Relaxed structures: Mg2CdZnO4

The Mg and Zn atoms of Mg2CdZnO4 were arranged in different patterns on the sites that they share. All patterns used one cell of 16 atoms with 6 of these sites, and the atoms and the lattice relaxed.

Mg2CdZnO4 (P3m1), P3m1 order with 40% unlike pairs, relaxed in PBEsol (VASP):
{"group": "P3m1", "cell": {"a": 3.325, "c": 10.78}, "sites": [["Cd", "1a", 0, 0, 0.2559], ["Mg", "1b", "1/3", "2/3", 0.5127], ["Mg", "1b", "1/3", "2/3", 0.9841], ["O", "1a", 0, 0, 0.461], ["O", "1a", 0, 0, 0.9334], ["O", "1b", "1/3", "2/3", 0.1662], ["O", "1b", "1/3", "2/3", 0.6958], ["Zn", "1a", 0, 0, 0.7515]]}

Mg2CdZnO4 (P3m1), P3m1 order with 30% unlike pairs, relaxed in PBEsol (VASP):
{"group": "P3m1", "cell": {"a": 3.323, "c": 21.578}, "sites": [["Cd", "1b", "1/3", "2/3", 0.3717], ["Cd", "1b", "1/3", "2/3", 0.8721], ["Mg", "1a", 0, 0, 0.0079], ["Mg", "1a", 0, 0, 0.2433], ["Mg", "1a", 0, 0, 0.7441], ["Mg", "1b", "1/3", "2/3", 0.6258], ["O", "1a", 0, 0, 0.1518], ["O", "1a", 0, 0, 0.4162], ["O", "1a", 0, 0, 0.6529], ["O", "1a", 0, 0, 0.9169], ["O", "1b", "1/3", "2/3", 0.0331], ["O", "1b", "1/3", "2/3", 0.269], ["O", "1b", "1/3", "2/3", 0.5343], ["O", "1b", "1/3", "2/3", 0.7695], ["Zn", "1a", 0, 0, 0.5067], ["Zn", "1b", "1/3", "2/3", 0.124]]}

Mg2CdZnO4 (P3m1), P3m1 order with 20% unlike pairs, relaxed in PBEsol (VASP):
{"group": "P3m1", "cell": {"a": 3.322, "c": 10.798}, "sites": [["Cd", "1c", "2/3", "1/3", 0.2566], ["Mg", "1a", 0, 0, 0.5124], ["Mg", "1c", "2/3", "1/3", 0.7488], ["O", "1a", 0, 0, 0.1677], ["O", "1a", 0, 0, 0.6948], ["O", "1c", "2/3", "1/3", 0.4619], ["O", "1c", "2/3", "1/3", 0.9318], ["Zn", "1a", 0, 0, 0.9866]]}

Mg2CdZnO4 (P3m1), P3m1 order with 10% unlike pairs, relaxed in PBEsol (VASP):
{"group": "P3m1", "cell": {"a": 3.321, "c": 21.606}, "sites": [["Cd", "1b", "1/3", "2/3", 0.3715], ["Cd", "1b", "1/3", "2/3", 0.8719], ["Mg", "1a", 0, 0, 0.0076], ["Mg", "1a", 0, 0, 0.2436], ["Mg", "1a", 0, 0, 0.7438], ["Mg", "1b", "1/3", "2/3", 0.1257], ["O", "1a", 0, 0, 0.1525], ["O", "1a", 0, 0, 0.4161], ["O", "1a", 0, 0, 0.6523], ["O", "1a", 0, 0, 0.9167], ["O", "1b", "1/3", "2/3", 0.0347], ["O", "1b", "1/3", "2/3", 0.269], ["O", "1b", "1/3", "2/3", 0.5332], ["O", "1b", "1/3", "2/3", 0.7695], ["Zn", "1a", 0, 0, 0.5066], ["Zn", "1b", "1/3", "2/3", 0.6246]]}
